Relaxed structures: AgAl7

In AgAl7, every Ag atom was replaced by Co, Ru or Pt. Each began in the structure of AgAl7, and the atoms and the lattice relaxed within its symmetry.

AgAl7 (P2/m), relaxed in PBEsol (our DFT code):
{"group": "P2/m", "cell": {"a": 4.833, "b": 2.883, "c": 9.484, "beta": 100.36}, "sites": [["Ag", "1a", 0, 0, 0], ["Al", "1e", 0.5, 0.5, 0], ["Al", "1f", 0, 0.5, 0.5], ["Al", "1g", 0.5, 0, 0.5], ["Al", "2m", 0.2484, 0, 0.7486], ["Al", "2n", 0.2527, 0.5, 0.2498]]}

AgAl7 (P2/m), relaxed in SG4 (VASP):
{"group": "P2/m", "cell": {"a": 4.833, "b": 2.88, "c": 9.478, "beta": 100.35}, "sites": [["Ag", "1a", 0, 0, 0], ["Al", "1e", 0.5, 0.5, 0], ["Al", "1f", 0, 0.5, 0.5], ["Al", "1g", 0.5, 0, 0.5], ["Al", "2m", 0.2483, 0, 0.7486], ["Al", "2n", 0.2528, 0.5, 0.2499]]}

AgAl7 (P2/m), relaxed in optB88-vdW (VASP):
{"group": "P2/m", "cell": {"a": 4.867, "b": 2.917, "c": 9.616, "beta": 100.13}, "sites": [["Ag", "1a", 0, 0, 0], ["Al", "1e", 0.5, 0.5, 0], ["Al", "1f", 0, 0.5, 0.5], ["Al", "1g", 0.5, 0, 0.5], ["Al", "2m", 0.2474, 0, 0.7482], ["Al", "2n", 0.2548, 0.5, 0.2514]]}

AgAl7 (P2/m), relaxed in SCAN (VASP):
{"group": "P2/m", "cell": {"a": 4.797, "b": 2.892, "c": 9.445, "beta": 100.41}, "sites": [["Ag", "1a", 0, 0, 0], ["Al", "1e", 0.5, 0.5, 0], ["Al", "1f", 0, 0.5, 0.5], ["Al", "1g", 0.5, 0, 0.5], ["Al", "2m", 0.2469, 0, 0.7486], ["Al", "2n", 0.2546, 0.5, 0.2483]]}

AgAl7 (P2/m), relaxed in HSE06 (our DFT code) (doubtful: differences from other cells or methods may come from unequal k-meshes, smearings or other settings):
{"group": "P2/m", "cell": {"a": 4.888, "b": 2.874, "c": 9.544, "beta": 100.31}, "sites": [["Ag", "1a", 0, 0, 0], ["Al", "1e", 0.5, 0.5, 0], ["Al", "1f", 0, 0.5, 0.5], ["Al", "1g", 0.5, 0, 0.5], ["Al", "2m", 0.2507, 0, 0.7491], ["Al", "2n", 0.2548, 0.5, 0.2517]]}

AgAl7 (P2/m), relaxed in HSEsol+SOC (our DFT code) (doubtful: differences from other cells or methods may come from unequal k-meshes, smearings or other settings):
{"group": "P2/m", "cell": {"a": 4.861, "b": 2.855, "c": 9.487, "beta": 100.44}, "sites": [["Ag", "1a", 0, 0, 0], ["Al", "1e", 0.5, 0.5, 0], ["Al", "1f", 0, 0.5, 0.5], ["Al", "1g", 0.5, 0, 0.5], ["Al", "2m", 0.2509, 0, 0.7493], ["Al", "2n", 0.2535, 0.5, 0.2505]]}

AgAl7 (P2/m), relaxed in LDA (SIESTA):
{"group": "P2/m", "cell": {"a": 4.813, "b": 2.853, "c": 9.387, "beta": 100.34}, "sites": [["Ag", "1a", 0, 0, 0], ["Al", "1e", 0.5, 0.5, 0], ["Al", "1f", 0, 0.5, 0.5], ["Al", "1g", 0.5, 0, 0.5], ["Al", "2m", 0.2496, 0, 0.7486], ["Al", "2n", 0.2514, 0.5, 0.25]]}

CoAl7 (P2/m), relaxed in r2SCAN (our DFT code):
{"group": "P2/m", "cell": {"a": 4.719, "b": 2.825, "c": 8.962, "beta": 99.98}, "sites": [["Al", "1e", 0.5, 0.5, 0], ["Al", "1f", 0, 0.5, 0.5], ["Al", "1g", 0.5, 0, 0.5], ["Al", "2m", 0.2531, 0, 0.7556], ["Al", "2n", 0.2276, 0.5, 0.228], ["Co", "1a", 0, 0, 0]]}

CoAl7 (P2/m), relaxed in PBEsol (our DFT code):
{"group": "P2/m", "cell": {"a": 4.729, "b": 2.837, "c": 8.976, "beta": 100.0}, "sites": [["Al", "1e", 0.5, 0.5, 0], ["Al", "1f", 0, 0.5, 0.5], ["Al", "1g", 0.5, 0, 0.5], ["Al", "2m", 0.2536, 0, 0.7558], ["Al", "2n", 0.2256, 0.5, 0.2265], ["Co", "1a", 0, 0, 0]]}

CoAl7 (P2/m), relaxed in SG4 (VASP):
{"group": "P2/m", "cell": {"a": 4.728, "b": 2.835, "c": 8.978, "beta": 100.0}, "sites": [["Al", "1e", 0.5, 0.5, 0], ["Al", "1f", 0, 0.5, 0.5], ["Al", "1g", 0.5, 0, 0.5], ["Al", "2m", 0.2533, 0, 0.7557], ["Al", "2n", 0.2264, 0.5, 0.2271], ["Co", "1a", 0, 0, 0]]}

CoAl7 (P2/m), relaxed in optB88-vdW (VASP):
{"group": "P2/m", "cell": {"a": 4.757, "b": 2.879, "c": 9.008, "beta": 99.56}, "sites": [["Al", "1e", 0.5, 0.5, 0], ["Al", "1f", 0, 0.5, 0.5], ["Al", "1g", 0.5, 0, 0.5], ["Al", "2m", 0.255, 0, 0.7562], ["Al", "2n", 0.2237, 0.5, 0.226], ["Co", "1a", 0, 0, 0]]}

CoAl7 (P2/m), relaxed in SCAN (VASP):
{"group": "P2/m", "cell": {"a": 4.702, "b": 2.84, "c": 8.938, "beta": 99.76}, "sites": [["Al", "1e", 0.5, 0.5, 0], ["Al", "1f", 0, 0.5, 0.5], ["Al", "1g", 0.5, 0, 0.5], ["Al", "2m", 0.2571, 0, 0.7553], ["Al", "2n", 0.2202, 0.5, 0.2244], ["Co", "1a", 0, 0, 0]]}

CoAl7 (P2/m), relaxed in HSE06 (our DFT code) (doubtful: differences from other cells or methods may come from unequal k-meshes, smearings or other settings):
{"group": "P2/m", "cell": {"a": 4.66, "b": 2.821, "c": 9.179, "beta": 99.27}, "sites": [["Al", "1e", 0.5, 0.5, 0], ["Al", "1f", 0, 0.5, 0.5], ["Al", "1g", 0.5, 0, 0.5], ["Al", "2m", 0.2603, 0, 0.7566], ["Al", "2n", 0.2188, 0.5, 0.2222], ["Co", "1a", 0, 0, 0]]}

CoAl7 (P2/m), relaxed in HSEsol+SOC (our DFT code) (doubtful: differences from other cells or methods may come from unequal k-meshes, smearings or other settings):
{"group": "P2/m", "cell": {"a": 4.635, "b": 2.808, "c": 9.134, "beta": 99.34}, "sites": [["Al", "1e", 0.5, 0.5, 0], ["Al", "1f", 0, 0.5, 0.5], ["Al", "1g", 0.5, 0, 0.5], ["Al", "2m", 0.2607, 0, 0.7566], ["Al", "2n", 0.2178, 0.5, 0.2214], ["Co", "1a", 0, 0, 0]]}

RuAl7 (P2/m), relaxed in PBEsol (our DFT code):
{"group": "P2/m", "cell": {"a": 4.708, "b": 2.919, "c": 9.004, "beta": 99.29}, "sites": [["Al", "1e", 0.5, 0.5, 0], ["Al", "1f", 0, 0.5, 0.5], ["Al", "1g", 0.5, 0, 0.5], ["Al", "2m", 0.2543, 0, 0.754], ["Al", "2n", 0.2286, 0.5, 0.2315], ["Ru", "1a", 0, 0, 0]]}

RuAl7 (P2/m), relaxed in SG4 (VASP):
{"group": "P2/m", "cell": {"a": 4.707, "b": 2.916, "c": 9.004, "beta": 99.32}, "sites": [["Al", "1e", 0.5, 0.5, 0], ["Al", "1f", 0, 0.5, 0.5], ["Al", "1g", 0.5, 0, 0.5], ["Al", "2m", 0.2543, 0, 0.754], ["Al", "2n", 0.229, 0.5, 0.2318], ["Ru", "1a", 0, 0, 0]]}

RuAl7 (P2/m), relaxed in optB88-vdW (VASP):
{"group": "P2/m", "cell": {"a": 4.74, "b": 2.963, "c": 9.025, "beta": 98.77}, "sites": [["Al", "1e", 0.5, 0.5, 0], ["Al", "1f", 0, 0.5, 0.5], ["Al", "1g", 0.5, 0, 0.5], ["Al", "2m", 0.2565, 0, 0.7541], ["Al", "2n", 0.2267, 0.5, 0.2312], ["Ru", "1a", 0, 0, 0]]}

RuAl7 (P2/m), relaxed in SCAN (VASP):
{"group": "P2/m", "cell": {"a": 4.672, "b": 2.926, "c": 8.98, "beta": 99.14}, "sites": [["Al", "1e", 0.5, 0.5, 0], ["Al", "1f", 0, 0.5, 0.5], ["Al", "1g", 0.5, 0, 0.5], ["Al", "2m", 0.2593, 0, 0.7538], ["Al", "2n", 0.2225, 0.5, 0.2295], ["Ru", "1a", 0, 0, 0]]}

RuAl7 (P2/m), relaxed in HSE06 (our DFT code) (doubtful: differences from other cells or methods may come from unequal k-meshes, smearings or other settings):
{"group": "P2/m", "cell": {"a": 4.693, "b": 2.906, "c": 9.098, "beta": 98.64}, "sites": [["Al", "1e", 0.5, 0.5, 0], ["Al", "1f", 0, 0.5, 0.5], ["Al", "1g", 0.5, 0, 0.5], ["Al", "2m", 0.2588, 0, 0.7555], ["Al", "2n", 0.2238, 0.5, 0.228], ["Ru", "1a", 0, 0, 0]]}

RuAl7 (P2/m), relaxed in HSEsol+SOC (our DFT code) (doubtful: differences from other cells or methods may come from unequal k-meshes, smearings or other settings):
{"group": "P2/m", "cell": {"a": 4.672, "b": 2.891, "c": 9.059, "beta": 98.7}, "sites": [["Al", "1e", 0.5, 0.5, 0], ["Al", "1f", 0, 0.5, 0.5], ["Al", "1g", 0.5, 0, 0.5], ["Al", "2m", 0.2587, 0, 0.7556], ["Al", "2n", 0.2238, 0.5, 0.2279], ["Ru", "1a", 0, 0, 0]]}

PtAl7 (P2/m), relaxed in PBEsol (our DFT code):
{"group": "P2/m", "cell": {"a": 4.771, "b": 2.857, "c": 9.251, "beta": 100.12}, "sites": [["Al", "1e", 0.5, 0.5, 0], ["Al", "1f", 0, 0.5, 0.5], ["Al", "1g", 0.5, 0, 0.5], ["Al", "2m", 0.2489, 0, 0.7516], ["Al", "2n", 0.2447, 0.5, 0.2396], ["Pt", "1a", 0, 0, 0]]}

PtAl7 (P2/m), relaxed in SG4 (VASP):
{"group": "P2/m", "cell": {"a": 4.768, "b": 2.852, "c": 9.253, "beta": 100.13}, "sites": [["Al", "1e", 0.5, 0.5, 0], ["Al", "1f", 0, 0.5, 0.5], ["Al", "1g", 0.5, 0, 0.5], ["Al", "2m", 0.2489, 0, 0.7517], ["Al", "2n", 0.2447, 0.5, 0.2396], ["Pt", "1a", 0, 0, 0]]}

PtAl7 (P2/m), relaxed in optB88-vdW (VASP):
{"group": "P2/m", "cell": {"a": 4.806, "b": 2.932, "c": 9.19, "beta": 99.32}, "sites": [["Al", "1e", 0.5, 0.5, 0], ["Al", "1f", 0, 0.5, 0.5], ["Al", "1g", 0.5, 0, 0.5], ["Al", "2m", 0.2498, 0, 0.7521], ["Al", "2n", 0.2454, 0.5, 0.2402], ["Pt", "1a", 0, 0, 0]]}

PtAl7 (P2/m), relaxed in SCAN (VASP):
{"group": "P2/m", "cell": {"a": 4.733, "b": 2.845, "c": 9.218, "beta": 100.03}, "sites": [["Al", "1e", 0.5, 0.5, 0], ["Al", "1f", 0, 0.5, 0.5], ["Al", "1g", 0.5, 0, 0.5], ["Al", "2m", 0.2521, 0, 0.7513], ["Al", "2n", 0.2403, 0.5, 0.2363], ["Pt", "1a", 0, 0, 0]]}

PtAl7 (P2/m), relaxed in HSE06 (our DFT code) (doubtful: differences from other cells or methods may come from unequal k-meshes, smearings or other settings):
{"group": "P2/m", "cell": {"a": 4.825, "b": 2.831, "c": 9.293, "beta": 100.53}, "sites": [["Al", "1e", 0.5, 0.5, 0], ["Al", "1f", 0, 0.5, 0.5], ["Al", "1g", 0.5, 0, 0.5], ["Al", "2m", 0.2494, 0, 0.7518], ["Al", "2n", 0.2461, 0.5, 0.239], ["Pt", "1a", 0, 0, 0]]}

PtAl7 (P2/m), relaxed in HSEsol+SOC (our DFT code) (doubtful: differences from other cells or methods may come from unequal k-meshes, smearings or other settings):
{"group": "P2/m", "cell": {"a": 4.798, "b": 2.815, "c": 9.249, "beta": 100.45}, "sites": [["Al", "1e", 0.5, 0.5, 0], ["Al", "1f", 0, 0.5, 0.5], ["Al", "1g", 0.5, 0, 0.5], ["Al", "2m", 0.2493, 0, 0.752], ["Al", "2n", 0.2456, 0.5, 0.2386], ["Pt", "1a", 0, 0, 0]]}

PtAl7 (P2/m), relaxed in LDA (SIESTA):
{"group": "P2/m", "cell": {"a": 4.737, "b": 2.833, "c": 9.189, "beta": 100.06}, "sites": [["Al", "1e", 0.5, 0.5, 0], ["Al", "1f", 0, 0.5, 0.5], ["Al", "1g", 0.5, 0, 0.5], ["Al", "2m", 0.2494, 0, 0.7515], ["Al", "2n", 0.2454, 0.5, 0.2406], ["Pt", "1a", 0, 0, 0]]}

CoAl7 (P2/m), held on the lattice of AgAl7, relaxed in r2SCAN (our DFT code):
{"group": "P2/m", "cell": {"a": 4.837, "b": 2.871, "c": 9.454, "beta": 100.29}, "sites": [["Al", "1e", 0.5, 0.5, 0], ["Al", "1f", 0, 0.5, 0.5], ["Al", "1g", 0.5, 0, 0.5], ["Al", "2m", 0.2582, 0, 0.7558], ["Al", "2n", 0.2192, 0.5, 0.2203], ["Co", "1a", 0, 0, 0]]}

CoAl7 (P2/m), held on the lattice of AgAl7, relaxed in PBEsol (our DFT code):
{"group": "P2/m", "cell": {"a": 4.833, "b": 2.882, "c": 9.484, "beta": 100.36}, "sites": [["Al", "1e", 0.5, 0.5, 0], ["Al", "1f", 0, 0.5, 0.5], ["Al", "1g", 0.5, 0, 0.5], ["Al", "2m", 0.2601, 0, 0.7556], ["Al", "2n", 0.2154, 0.5, 0.2178], ["Co", "1a", 0, 0, 0]]}

CoAl7 (P2/m), held on the lattice of AgAl7, relaxed in SG4 (VASP):
{"group": "P2/m", "cell": {"a": 4.834, "b": 2.879, "c": 9.477, "beta": 100.33}, "sites": [["Al", "1e", 0.5, 0.5, 0], ["Al", "1f", 0, 0.5, 0.5], ["Al", "1g", 0.5, 0, 0.5], ["Al", "2m", 0.2592, 0, 0.7556], ["Al", "2n", 0.2172, 0.5, 0.219], ["Co", "1a", 0, 0, 0]]}

CoAl7 (P2/m), held on the lattice of AgAl7, relaxed in optB88-vdW (VASP):
{"group": "P2/m", "cell": {"a": 4.867, "b": 2.917, "c": 9.615, "beta": 100.14}, "sites": [["Al", "1e", 0.5, 0.5, 0], ["Al", "1f", 0, 0.5, 0.5], ["Al", "1g", 0.5, 0, 0.5], ["Al", "2m", 0.2648, 0, 0.7557], ["Al", "2n", 0.2093, 0.5, 0.2141], ["Co", "1a", 0, 0, 0]]}

CoAl7 (P2/m), held on the lattice of AgAl7, relaxed in SCAN (VASP):
{"group": "P2/m", "cell": {"a": 4.797, "b": 2.892, "c": 9.449, "beta": 100.43}, "sites": [["Al", "1e", 0.5, 0.5, 0], ["Al", "1f", 0, 0.5, 0.5], ["Al", "1g", 0.5, 0, 0.5], ["Al", "2m", 0.2638, 0, 0.7546], ["Al", "2n", 0.2093, 0.5, 0.2153], ["Co", "1a", 0, 0, 0]]}

CoAl7 (P2/m), held on the lattice of AgAl7, relaxed in HSE06 (our DFT code) (doubtful: differences from other cells or methods may come from unequal k-meshes, smearings or other settings):
{"group": "P2/m", "cell": {"a": 4.889, "b": 2.871, "c": 9.549, "beta": 100.29}, "sites": [["Al", "1e", 0.5, 0.5, 0], ["Al", "1f", 0, 0.5, 0.5], ["Al", "1g", 0.5, 0, 0.5], ["Al", "2m", 0.2608, 0, 0.7551], ["Al", "2n", 0.2109, 0.5, 0.2142], ["Co", "1a", 0, 0, 0]]}

CoAl7 (P2/m), held on the lattice of AgAl7, relaxed in HSEsol+SOC (our DFT code) (doubtful: differences from other cells or methods may come from unequal k-meshes, smearings or other settings):
{"group": "P2/m", "cell": {"a": 4.86, "b": 2.855, "c": 9.486, "beta": 100.37}, "sites": [["Al", "1e", 0.5, 0.5, 0], ["Al", "1f", 0, 0.5, 0.5], ["Al", "1g", 0.5, 0, 0.5], ["Al", "2m", 0.2613, 0, 0.7552], ["Al", "2n", 0.2098, 0.5, 0.2137], ["Co", "1a", 0, 0, 0]]}
